CdPbP2 (I-42d)

CdPbP2 was built from CdSnP2 (I-42d) by replacing Sn by Pb.

How was it computed?
r2SCAN: meta-GGA DFT (VASP), gave the structure
HSE06: hybrid DFT (VASP), relaxed for itself
PBEsol: plane-wave DFT (VASP), relaxed for itself
PET-MAD-S 1.6: machine-learned potential, relaxed for itself

Computing times, on virtual CPUs of a shared Intel Xeon server
Method | k-points | One run
r2SCAN (VASP) | 6×6×6 | 3.4 min on 2 CPUs
PBEsol (VASP) | 6×6×6 | 3 min on 1 CPU
LAK (VASP) | 6×6×6 | 2.5 min on 4 CPUs
HSE06 (VASP) | 3×3×3 | 2.1 min on 16 CPUs
PET-MAD-S 1.6 | n/a | under 1 s on 1 CPU
One run is the wall time to compute the 8-atom cell from scratch, at fixed geometry with those k-points, plus any analysis of its bands, orbitals and charges, which differs between methods. Semilocal runs correct the energies, forces and stresses of HSE06 (VASP) for a coarse k-mesh, and a single run's time leaves them out.

Spin-orbit coupling is left out of the properties listed below, though the crystal holds Pb. The formation energy's elemental references include orthorhombic P. The HSE06 k-mesh is coarse, which can put its gap about 0.1 eV off.

Where are the atoms?
The crystal is tetragonal (I-42d). Its primitive cell in fractional coordinates:
a, b, c = 7.343, 7.343, 7.343 Å; α, β, γ = 131.64°, 131.64°, 70.79°
P 0.6313 0.625 0.5063
P 0.375 0.8813 0.0063
P 0.1187 0.125 0.4937
P 0.875 0.3687 0.9937
Cd 0.75 0.25 0.5
Cd 0 0 0
Pb 0.25 0.75 0.5
Pb 0.5 0.5 0

Cd has 4 P at 2.58 Å.

What is known of its stability?
At 0 K, PBEsol finds no imaginary vibration at the zone centre.

What does the calculation predict?
Property | r2SCAN | HSE06 | PBEsol | PET-MAD-S 1.6
Band gap (eV) | 0.00 | 0.18 | 0.00 | n/a
Formation energy (eV/atom) | 0.017 | 0.059 | 0.123 | 0.014
Volume per atom (Å³) | 27.07 | 26.82 | 26.54 | 27.01
Bulk modulus (GPa) | 56 | n/a | 57 | 56
Shear modulus (GPa) | 26 | n/a | 25 | 23
Debye temperature from elasticity (K) | 235 | n/a | 229 | 218

It has no band gap in r2SCAN.